Relaxed structures: MoO2

The crystal structure of MoO2 was changed from Pa-3 to fluorite, C2/m or Pbcn. The composition was held, and the atoms and the lattice relaxed within each structure's symmetry.

MoO2 (Fm-3m), spin-polarized, relaxed in r2SCAN (VASP):
{"group": "Fm-3m", "cell": {"a": 4.93}, "sites": [["Mo", "4a", 0, 0, 0], ["O", "8c", 0.25, 0.25, 0.25]]}

MoO2 (C2/m), spin-polarized, relaxed in r2SCAN (VASP):
{"group": "C2/m", "cell": {"a": 14.46, "b": 3.194, "c": 4.77, "beta": 91.89}, "sites": [["Mo", "2a", 0, 0, 0], ["Mo", "4i", 0.1552, 0.5, 0.5179], ["O", "4i", 0.0627, 0.5, 0.8125], ["O", "4i", 0.0972, 0, 0.3118], ["O", "4i", 0.2255, 0, 0.6924]]}

MoO2 (C2/m), spin-polarized, relaxed in PBEsol (VASP):
{"group": "C2/m", "cell": {"a": 14.332, "b": 3.152, "c": 4.792, "beta": 93.7}, "sites": [["Mo", "2a", 0, 0, 0], ["Mo", "4i", 0.1554, 0.5, 0.5337], ["O", "4i", 0.0646, 0.5, 0.8236], ["O", "4i", 0.0958, 0, 0.3224], ["O", "4i", 0.2293, 0, 0.6962]]}

MoO2 (Pbcn), relaxed in r2SCAN (VASP):
{"group": "Pbcn", "cell": {"a": 4.83, "b": 5.674, "c": 4.741}, "sites": [["Mo", "4c", 0, 0.1057, 0.75], ["O", "8d", 0.2476, 0.1441, 0.0984]]}

MoO2 (Pbcn), relaxed in PBEsol (VASP):
{"group": "Pbcn", "cell": {"a": 4.804, "b": 5.654, "c": 4.722}, "sites": [["Mo", "4c", 0, 0.1081, 0.75], ["O", "8d", 0.2472, 0.1444, 0.0977]]}
